Relaxed structures: TaW2MoSi8

In TaW2MoSi8, every Ta atom was replaced by Ti, V or Zr. Each began in the structure of TaW2MoSi8, and the atoms and the lattice relaxed within its symmetry.

TaW2MoSi8 (Pmmm), relaxed in PBEsol (our DFT code):
{"group": "Pmmm", "cell": {"a": 3.205, "b": 6.431, "c": 7.905}, "sites": [["Mo", "1a", 0, 0, 0], ["Si", "2q", 0, 0, 0.3345], ["Si", "2r", 0, 0.5, 0.3356], ["Si", "4v", 0.5, 0.2458, 0.1676], ["Ta", "1e", 0, 0.5, 0], ["W", "2p", 0.5, 0.2481, 0.5]]}

TaW2MoSi8 (Pmmm), relaxed in rMS-RPBEl (VASP):
{"group": "Pmmm", "cell": {"a": 3.213, "b": 6.452, "c": 7.935}, "sites": [["Mo", "1a", 0, 0, 0], ["Si", "2q", 0, 0, 0.3346], ["Si", "2r", 0, 0.5, 0.3356], ["Si", "4v", 0.5, 0.2458, 0.1679], ["Ta", "1e", 0, 0.5, 0], ["W", "2p", 0.5, 0.2481, 0.5]]}

TaW2MoSi8 (Pmmm), relaxed in r2SCAN+D3(BJ) (our DFT code):
{"group": "Pmmm", "cell": {"a": 3.198, "b": 6.416, "c": 7.864}, "sites": [["Mo", "1a", 0, 0, 0], ["Si", "2q", 0, 0, 0.3346], ["Si", "2r", 0, 0.5, 0.3357], ["Si", "4v", 0.5, 0.2458, 0.1677], ["Ta", "1e", 0, 0.5, 0], ["W", "2p", 0.5, 0.2482, 0.5]]}

TaW2MoSi8 (Pmmm), relaxed in HSE06 (our DFT code):
{"group": "Pmmm", "cell": {"a": 3.206, "b": 6.444, "c": 7.894}, "sites": [["Mo", "1a", 0, 0, 0], ["Si", "2q", 0, 0, 0.3352], ["Si", "2r", 0, 0.5, 0.3364], ["Si", "4v", 0.5, 0.2448, 0.1673], ["Ta", "1e", 0, 0.5, 0], ["W", "2p", 0.5, 0.2479, 0.5]]}

TiW2MoSi8 (Pmmm), relaxed in PBEsol (our DFT code):
{"group": "Pmmm", "cell": {"a": 3.189, "b": 6.403, "c": 7.897}, "sites": [["Mo", "1a", 0, 0, 0], ["Si", "2q", 0, 0, 0.3333], ["Si", "2r", 0, 0.5, 0.3337], ["Si", "4v", 0.5, 0.2489, 0.1655], ["Ti", "1e", 0, 0.5, 0], ["W", "2p", 0.5, 0.2485, 0.5]]}

TiW2MoSi8 (Pmmm), relaxed in r2SCAN+D3(BJ) (our DFT code):
{"group": "Pmmm", "cell": {"a": 3.18, "b": 6.388, "c": 7.858}, "sites": [["Mo", "1a", 0, 0, 0], ["Si", "2q", 0, 0, 0.3334], ["Si", "2r", 0, 0.5, 0.3337], ["Si", "4v", 0.5, 0.2487, 0.1659], ["Ti", "1e", 0, 0.5, 0], ["W", "2p", 0.5, 0.2486, 0.5]]}

TiW2MoSi8 (Pmmm), relaxed in HSE06 (our DFT code):
{"group": "Pmmm", "cell": {"a": 3.191, "b": 6.411, "c": 7.886}, "sites": [["Mo", "1a", 0, 0, 0], ["Si", "2q", 0, 0, 0.334], ["Si", "2r", 0, 0.5, 0.3347], ["Si", "4v", 0.5, 0.2477, 0.1652], ["Ti", "1e", 0, 0.5, 0], ["W", "2p", 0.5, 0.2484, 0.5]]}

VW2MoSi8 (Pmmm), relaxed in PBEsol (our DFT code):
{"group": "Pmmm", "cell": {"a": 3.179, "b": 6.348, "c": 7.807}, "sites": [["Mo", "1a", 0, 0, 0], ["Si", "2q", 0, 0, 0.3319], ["Si", "2r", 0, 0.5, 0.3303], ["Si", "4v", 0.5, 0.2555, 0.162], ["V", "1e", 0, 0.5, 0], ["W", "2p", 0.5, 0.2501, 0.5]]}

VW2MoSi8 (Pmmm), relaxed in r2SCAN+D3(BJ) (our DFT code):
{"group": "Pmmm", "cell": {"a": 3.17, "b": 6.329, "c": 7.766}, "sites": [["Mo", "1a", 0, 0, 0], ["Si", "2q", 0, 0, 0.3319], ["Si", "2r", 0, 0.5, 0.3302], ["Si", "4v", 0.5, 0.2559, 0.1621], ["V", "1e", 0, 0.5, 0], ["W", "2p", 0.5, 0.2502, 0.5]]}

VW2MoSi8 (Pmmm), relaxed in HSE06 (our DFT code):
{"group": "Pmmm", "cell": {"a": 3.182, "b": 6.344, "c": 7.79}, "sites": [["Mo", "1a", 0, 0, 0], ["Si", "2q", 0, 0, 0.3321], ["Si", "2r", 0, 0.5, 0.3307], ["Si", "4v", 0.5, 0.2558, 0.161], ["V", "1e", 0, 0.5, 0], ["W", "2p", 0.5, 0.2501, 0.5]]}

ZrW2MoSi8 (Pmmm), relaxed in PBEsol (our DFT code):
{"group": "Pmmm", "cell": {"a": 3.217, "b": 6.499, "c": 8.032}, "sites": [["Mo", "1a", 0, 0, 0], ["Si", "2q", 0, 0, 0.3364], ["Si", "2r", 0, 0.5, 0.3399], ["Si", "4v", 0.5, 0.2383, 0.1718], ["W", "2p", 0.5, 0.2464, 0.5], ["Zr", "1e", 0, 0.5, 0]]}

ZrW2MoSi8 (Pmmm), relaxed in rMS-RPBEl (VASP):
{"group": "Pmmm", "cell": {"a": 3.226, "b": 6.526, "c": 8.072}, "sites": [["Mo", "1a", 0, 0, 0], ["Si", "2q", 0, 0, 0.3367], ["Si", "2r", 0, 0.5, 0.3402], ["Si", "4v", 0.5, 0.2376, 0.1725], ["W", "2p", 0.5, 0.2462, 0.5], ["Zr", "1e", 0, 0.5, 0]]}

ZrW2MoSi8 (Pmmm), relaxed in r2SCAN+D3(BJ) (our DFT code):
{"group": "Pmmm", "cell": {"a": 3.213, "b": 6.485, "c": 8.002}, "sites": [["Mo", "1a", 0, 0, 0], ["Si", "2q", 0, 0, 0.3367], ["Si", "2r", 0, 0.5, 0.3404], ["Si", "4v", 0.5, 0.2375, 0.1726], ["W", "2p", 0.5, 0.2466, 0.5], ["Zr", "1e", 0, 0.5, 0]]}

ZrW2MoSi8 (Pmmm), relaxed in HSE06 (our DFT code):
{"group": "Pmmm", "cell": {"a": 3.221, "b": 6.511, "c": 8.025}, "sites": [["Mo", "1a", 0, 0, 0], ["Si", "2q", 0, 0, 0.3374], ["Si", "2r", 0, 0.5, 0.3412], ["Si", "4v", 0.5, 0.2368, 0.1716], ["W", "2p", 0.5, 0.2462, 0.5], ["Zr", "1e", 0, 0.5, 0]]}
